Relaxed structures: Sr2HfTiO6

Shear strain was applied to Sr2HfTiO6 between [001] and [100]. The strain is the decrease of the right angle between them, in hundredths of a radian. Indices refer to the conventional cell of the ordered crystal (Amm2). On the cubic axes of the simpler crystal in which Ti and Hf aren't told apart, [001] is of the type <110> and [100] is of the type <100>. Only the atoms relaxed in the strained cells.

Sr2HfTiO6 (Amm2), +1.5% shear strain between [001] and [100], relaxed in PBE (VASP):
{"group": "Cm", "cell": {"a": 5.82, "b": 5.765, "c": 8.001, "beta": 90.86}, "sites": [["Hf", "2a", 0.0057, 0.5, 0.2535], ["O", "2a", 0.0235, 0.5, 0.5125], ["O", "2a", 0.0241, 0.5, 0.9925], ["O", "4b", 0.2656, 0.2544, 0.2511], ["O", "4b", 0.2671, 0.2447, 0.7519], ["Sr", "2a", 0.4816, 0.5, 0.9954], ["Sr", "2a", 0.4821, 0.5, 0.5156], ["Ti", "2a", 0.4751, 0, 0.7534]]}

Sr2HfTiO6 (Amm2), +3% shear strain between [001] and [100], relaxed in PBE (VASP):
{"group": "Cm", "cell": {"a": 5.82, "b": 5.765, "c": 8.002, "beta": 91.72}, "sites": [["Hf", "2a", 0.0057, 0.5, 0.2541], ["O", "2a", 0.0232, 0.5, 0.5121], ["O", "2a", 0.0246, 0.5, 0.9922], ["O", "4b", 0.2656, 0.2544, 0.2494], ["O", "4b", 0.2674, 0.2448, 0.7509], ["Sr", "2a", 0.481, 0.5, 0.9979], ["Sr", "2a", 0.4821, 0.5, 0.5181], ["Ti", "2a", 0.4753, 0, 0.7539]]}

Sr2HfTiO6 (Amm2), +4.5% shear strain between [001] and [100], relaxed in PBE (VASP):
{"group": "Cm", "cell": {"a": 5.821, "b": 5.765, "c": 8.003, "beta": 92.58}, "sites": [["Hf", "2a", 0.0057, 0.5, 0.2546], ["O", "2a", 0.0229, 0.5, 0.5118], ["O", "2a", 0.025, 0.5, 0.9919], ["O", "4b", 0.2659, 0.2546, 0.2478], ["O", "4b", 0.2678, 0.245, 0.7499], ["Sr", "2a", 0.4799, 0.5, 0.0004], ["Sr", "2a", 0.4815, 0.5, 0.5204], ["Ti", "2a", 0.4754, 0, 0.7544]]}
